Sr2AuSb (Amm2)

Sr2AuSb was built from Sr2AuSb (Fm-3m) by relaxing it anew from a structure of space group Amm2.

Method
The geometry is from r2SCAN (VASP, 450 eV cutoff) under symmetry constraints. Values from PBEsol (Quantum ESPRESSO), the machine-learned potential PET-OMAD-S and TPSS (VASP) follow a separate relaxation.

Computing times, on virtual CPUs of a shared Intel Xeon server
Method | k-points | One run
r2SCAN (VASP) | 6×7×7 | not given
r2SCAN (GPAW) | 6×7×7 | 4.7 min on 8 CPUs
PBEsol (Quantum ESPRESSO) | 6×7×7 | not given
TPSS (VASP) | 6×7×7 | not given
HSE06 (VASP) | 6×8×8 | not given
B3PW91 (VASP) | 3×4×4 | not given
PET-OMAD-S | n/a | under 1 s on 1 CPU
One run is the wall time to compute the 4-atom cell from scratch, at fixed geometry with those k-points, plus any analysis of its bands, orbitals and charges, which differs between methods. HSE06 (VASP) takes its exact exchange from every second k-point along each axis. Semilocal runs correct the energies, forces and stresses of B3PW91 (VASP) for a coarse k-mesh, and a single run's time leaves them out.

Spin-orbit coupling is left out of the properties listed below, though the crystal holds Sb. A review of the runs doubts the formation energy from GAM (VASP), as this method may have relaxed the cell to another structure than the given one.

Properties
Band gap (eV): r2SCAN gives 0.05, PBEsol gives 0.00, TPSS gives 0.00
Formation energy (eV/atom): r2SCAN gives −1.029, PBEsol gives −0.871, PET-OMAD-S gives −0.884, TPSS gives −0.879
Volume per atom (Å³): r2SCAN gives 32.21, PBEsol gives 30.75, PET-OMAD-S gives 30.74, TPSS gives 32.30
Bulk modulus (GPa): PBEsol gives 42, PET-OMAD-S gives 41
Shear modulus (GPa): PBEsol gives 21, PET-OMAD-S gives 21
Debye temperature from elasticity (K): PBEsol gives 187, PET-OMAD-S gives 188
Highest TO phonon at Γ (cm⁻¹): PBEsol gives 138, PET-OMAD-S gives 139

GAM in the program VASP disagrees on the formation energy, giving −0.547 eV/atom.

Stability
At 0 K, PBEsol finds no imaginary vibration at the zone centre. In r2SCAN another structure, of space group Fm-3m, lies 41 meV/atom lower.

Structure
Orthorhombic, Amm2 (No. 38), with a = 4.759 Å, b = 4.488 Å, c = 12.066 Å
Sr 2a (0, 0, 0.9994), 2b (1/2, 0, 0.2755)
Sb 2b (1/2, 0, 0.5597)
Au 2a (0, 0, 0.7279)